Relaxed structures: LaYTe6

Biaxial strain was applied to LaYTe6 in the (001) plane. Positive strain is tensile. Indices refer to the conventional cell of the ordered crystal (Amm2). The atoms and the rest of the lattice relaxed, so that the only stress is the imposed one.

LaYTe6 (Amm2), +0.8% biaxial strain in the (001) plane, relaxed in PBE+D3(BJ) (GPAW):
{"group": "Amm2", "cell": {"a": 4.354, "b": 4.352, "c": 25.514}, "sites": [["La", "2a", 0, 0, 0.1689], ["Te", "2a", 0, 0, 0.2981], ["Te", "2a", 0, 0, 0.5681], ["Te", "2a", 0, 0, 0.9286], ["Te", "2b", 0.5, 0, 0.0679], ["Te", "2b", 0.5, 0, 0.4284], ["Te", "2b", 0.5, 0, 0.7078], ["Y", "2b", 0.5, 0, 0.8322]]}

LaYTe6 (Amm2), +1.6% biaxial strain in the (001) plane, relaxed in PBE+D3(BJ) (GPAW):
{"group": "Amm2", "cell": {"a": 4.388, "b": 4.386, "c": 25.377}, "sites": [["La", "2a", 0, 0, 0.169], ["Te", "2a", 0, 0, 0.2984], ["Te", "2a", 0, 0, 0.5683], ["Te", "2a", 0, 0, 0.9285], ["Te", "2b", 0.5, 0, 0.0681], ["Te", "2b", 0.5, 0, 0.4282], ["Te", "2b", 0.5, 0, 0.7073], ["Y", "2b", 0.5, 0, 0.8322]]}

LaYTe6 (Amm2), +2.4% biaxial strain in the (001) plane, relaxed in PBE+D3(BJ) (GPAW):
{"group": "Amm2", "cell": {"a": 4.423, "b": 4.421, "c": 25.233}, "sites": [["La", "2a", 0, 0, 0.1691], ["Te", "2a", 0, 0, 0.2989], ["Te", "2a", 0, 0, 0.5684], ["Te", "2a", 0, 0, 0.9284], ["Te", "2b", 0.5, 0, 0.0682], ["Te", "2b", 0.5, 0, 0.4281], ["Te", "2b", 0.5, 0, 0.7068], ["Y", "2b", 0.5, 0, 0.8322]]}

LaYTe6 (Amm2), +2.4% biaxial strain in the (001) plane, other dimensions held, relaxed in PBE+D3(BJ) (GPAW):
{"group": "Amm2", "cell": {"a": 4.423, "b": 4.421, "c": 25.643}, "sites": [["La", "2a", 0, 0, 0.1697], ["Te", "2a", 0, 0, 0.2982], ["Te", "2a", 0, 0, 0.5697], ["Te", "2a", 0, 0, 0.927], ["Te", "2b", 0.5, 0, 0.0696], ["Te", "2b", 0.5, 0, 0.4268], ["Te", "2b", 0.5, 0, 0.7075], ["Y", "2b", 0.5, 0, 0.8315]]}
